Relaxed structures: KSrHfBiO6

Biaxial strain was applied to KSrHfBiO6 in the (001) plane. Positive strain is tensile. The atoms and the rest of the lattice relaxed, so that the only stress is the imposed one.

KSrHfBiO6 (F-43m), unstable to distortion according to a learned potential, relaxed in vdW-DF-cx (SIESTA):
{"group": "F-43m", "cell": {"a": 8.327}, "sites": [["Bi", "4a", 0, 0, 0], ["Hf", "4b", 0, 0, 0.5], ["K", "4c", 0.25, 0.25, 0.25], ["O", "24f", 0, 0, 0.2539], ["Sr", "4d", 0.25, 0.25, 0.75]]}

KSrHfBiO6 (F-43m), +0.75% biaxial strain in the (001) plane, relaxed in PBEsol (GPAW):
{"group": "I-4m2", "cell": {"a": 5.888, "c": 8.241}, "sites": [["Bi", "2a", 0, 0, 0], ["Hf", "2b", 0, 0, 0.5], ["K", "2c", 0, 0.5, 0.25], ["O", "4e", 0, 0, 0.2512], ["O", "8g", 0.2487, 0.2487, 0.5], ["Sr", "2d", 0, 0.5, 0.75]]}

KSrHfBiO6 (F-43m), +0.75% biaxial strain in the (001) plane, relaxed in vdW-DF-cx (SIESTA):
{"group": "I-4m2", "cell": {"a": 5.932, "c": 8.306}, "sites": [["Bi", "2a", 0, 0, 0], ["Hf", "2b", 0, 0, 0.5], ["K", "2c", 0, 0.5, 0.25], ["O", "4e", 0, 0, 0.254], ["O", "8g", 0.246, 0.246, 0.5], ["Sr", "2d", 0, 0.5, 0.75]]}

KSrHfBiO6 (F-43m), +1.5% biaxial strain in the (001) plane, relaxed in PBEsol (GPAW):
{"group": "I-4m2", "cell": {"a": 5.932, "c": 8.218}, "sites": [["Bi", "2a", 0, 0, 0], ["Hf", "2b", 0, 0, 0.5], ["K", "2d", 0, 0.5, 0.75], ["O", "4e", 0, 0, 0.2512], ["O", "8g", 0.2486, 0.2486, 0.5], ["Sr", "2c", 0, 0.5, 0.25]]}

KSrHfBiO6 (F-43m), +1.5% biaxial strain in the (001) plane, relaxed in vdW-DF-cx (SIESTA):
{"group": "I-4m2", "cell": {"a": 5.976, "c": 8.286}, "sites": [["Bi", "2a", 0, 0, 0], ["Hf", "2b", 0, 0, 0.5], ["K", "2d", 0, 0.5, 0.75], ["O", "4e", 0, 0, 0.254], ["O", "8g", 0.2459, 0.2459, 0.5], ["Sr", "2c", 0, 0.5, 0.25]]}

KSrHfBiO6 (F-43m), +2.25% biaxial strain in the (001) plane, relaxed in PBEsol (GPAW):
{"group": "I-4m2", "cell": {"a": 5.976, "c": 8.196}, "sites": [["Bi", "2a", 0, 0, 0], ["Hf", "2b", 0, 0, 0.5], ["K", "2d", 0, 0.5, 0.75], ["O", "4e", 0, 0, 0.2512], ["O", "8g", 0.2484, 0.2484, 0.5], ["Sr", "2c", 0, 0.5, 0.25]]}

KSrHfBiO6 (F-43m), +2.25% biaxial strain in the (001) plane, relaxed in vdW-DF-cx (SIESTA):
{"group": "I-4m2", "cell": {"a": 6.02, "c": 8.265}, "sites": [["Bi", "2a", 0, 0, 0], ["Hf", "2b", 0, 0, 0.5], ["K", "2c", 0, 0.5, 0.25], ["O", "4e", 0, 0, 0.2541], ["O", "8g", 0.2457, 0.2457, 0.5], ["Sr", "2d", 0, 0.5, 0.75]]}

KSrHfBiO6 (F-43m), +2.25% biaxial strain in the (001) plane, other dimensions held, relaxed in PBEsol (GPAW):
{"group": "I-4m2", "cell": {"a": 5.976, "c": 8.265}, "sites": [["Bi", "2a", 0, 0, 0], ["Hf", "2b", 0, 0, 0.5], ["K", "2d", 0, 0.5, 0.75], ["O", "4e", 0, 0, 0.2513], ["O", "8g", 0.2484, 0.2484, 0.5], ["Sr", "2c", 0, 0.5, 0.25]]}

KSrHfBiO6 (F-43m), +2.25% biaxial strain in the (001) plane, other dimensions held, relaxed in vdW-DF-cx (SIESTA):
{"group": "I-4m2", "cell": {"a": 6.02, "c": 8.326}, "sites": [["Bi", "2a", 0, 0, 0], ["Hf", "2b", 0, 0, 0.5], ["K", "2c", 0, 0.5, 0.25], ["O", "4e", 0, 0, 0.2542], ["O", "8g", 0.2457, 0.2457, 0.5], ["Sr", "2d", 0, 0.5, 0.75]]}
